Relaxed structures: SbTeSe3

In SbTeSe3 at 6 GPa, every Sb atom was replaced by P or Bi. Each began in the structure of SbTeSe3, and the atoms and the lattice relaxed at 6 GPa within its symmetry.

SbTeSe3 (P21/m), at 6 GPa, relaxed in OFR2 (VASP):
{"group": "P2_1/m", "cell": {"a": 6.077, "b": 3.779, "c": 10.545, "beta": 93.16}, "sites": [["Sb", "2e", 0.2734, 0.75, 0.0305], ["Se", "2e", 0.1048, 0.25, 0.8622], ["Se", "2e", 0.2422, 0.25, 0.5754], ["Se", "2e", 0.4107, 0.25, 0.2181], ["Te", "2e", 0.2616, 0.75, 0.3973]]}

SbTeSe3 (P21/m), at 6 GPa, relaxed in MS2 (VASP):
{"group": "P2_1/m", "cell": {"a": 6.038, "b": 3.776, "c": 10.572, "beta": 93.47}, "sites": [["Sb", "2e", 0.2772, 0.75, 0.03], ["Se", "2e", 0.1034, 0.25, 0.8633], ["Se", "2e", 0.241, 0.25, 0.5741], ["Se", "2e", 0.4106, 0.25, 0.2189], ["Te", "2e", 0.2626, 0.75, 0.3966]]}

PTeSe3 (P21/m), at 6 GPa, relaxed in r2SCAN (VASP):
{"group": "P2_1/m", "cell": {"a": 5.856, "b": 3.378, "c": 10.997, "beta": 97.14}, "sites": [["P", "2e", 0.2533, 0.75, 0.0083], ["Se", "2e", 0.0571, 0.25, 0.8673], ["Se", "2e", 0.2778, 0.25, 0.5977], ["Se", "2e", 0.4528, 0.25, 0.1409], ["Te", "2e", 0.2194, 0.75, 0.3946]]}

PTeSe3 (P21/m), at 6 GPa, relaxed in PBEsol (VASP):
{"group": "P2_1/m", "cell": {"a": 5.788, "b": 3.355, "c": 10.625, "beta": 94.29}, "sites": [["P", "2e", 0.2534, 0.75, 0.0078], ["Se", "2e", 0.0706, 0.25, 0.8629], ["Se", "2e", 0.2627, 0.25, 0.6003], ["Se", "2e", 0.4431, 0.25, 0.1483], ["Te", "2e", 0.2363, 0.75, 0.3906]]}

PTeSe3 (P21/m), at 6 GPa, relaxed in OFR2 (VASP):
{"group": "P2_1/m", "cell": {"a": 5.822, "b": 3.365, "c": 10.78, "beta": 96.27}, "sites": [["P", "2e", 0.2538, 0.75, 0.0097], ["Se", "2e", 0.0622, 0.25, 0.8643], ["Se", "2e", 0.2736, 0.25, 0.5991], ["Se", "2e", 0.4511, 0.25, 0.1465], ["Te", "2e", 0.2233, 0.75, 0.3925]]}

PTeSe3 (P21/m), at 6 GPa, relaxed in MS2 (VASP):
{"group": "P2_1/m", "cell": {"a": 5.789, "b": 3.336, "c": 10.784, "beta": 95.87}, "sites": [["P", "2e", 0.2534, 0.75, 0.0096], ["Se", "2e", 0.0633, 0.25, 0.8669], ["Se", "2e", 0.2732, 0.25, 0.5988], ["Se", "2e", 0.448, 0.25, 0.1444], ["Te", "2e", 0.2257, 0.75, 0.3926]]}

BiTeSe3 (P21/m), at 6 GPa, relaxed in r2SCAN (VASP):
{"group": "P2_1/m", "cell": {"a": 6.492, "b": 3.836, "c": 10.539, "beta": 91.62}, "sites": [["Bi", "2e", 0.2594, 0.75, 0.0156], ["Se", "2e", 0.0891, 0.25, 0.8481], ["Se", "2e", 0.2491, 0.25, 0.561], ["Se", "2e", 0.4222, 0.25, 0.208], ["Te", "2e", 0.2827, 0.75, 0.3898]]}

BiTeSe3 (P21/m), at 6 GPa, relaxed in PBEsol (VASP) (doubtful: it relaxed to a cell whose proportions differ from the given one's by over 8%):
{"group": "P2_1/m", "cell": {"a": 6.035, "b": 3.863, "c": 10.553, "beta": 94.13}, "sites": [["Bi", "2e", 0.2758, 0.75, 0.0342], ["Se", "2e", 0.1139, 0.25, 0.8545], ["Se", "2e", 0.2444, 0.25, 0.5746], ["Se", "2e", 0.4274, 0.25, 0.2289], ["Te", "2e", 0.2588, 0.75, 0.3979]]}

BiTeSe3 (P21/m), at 6 GPa, relaxed in OFR2 (VASP):
{"group": "P2_1/m", "cell": {"a": 6.179, "b": 3.837, "c": 10.566, "beta": 92.77}, "sites": [["Bi", "2e", 0.2702, 0.75, 0.0296], ["Se", "2e", 0.1068, 0.25, 0.8541], ["Se", "2e", 0.2417, 0.25, 0.5704], ["Se", "2e", 0.4219, 0.25, 0.2218], ["Te", "2e", 0.266, 0.75, 0.3967]]}

BiTeSe3 (P21/m), at 6 GPa, relaxed in MS2 (VASP):
{"group": "P2_1/m", "cell": {"a": 6.121, "b": 3.842, "c": 10.615, "beta": 93.24}, "sites": [["Bi", "2e", 0.2738, 0.75, 0.0308], ["Se", "2e", 0.1079, 0.25, 0.855], ["Se", "2e", 0.2408, 0.25, 0.5696], ["Se", "2e", 0.4203, 0.25, 0.2243], ["Te", "2e", 0.2656, 0.75, 0.3967]]}
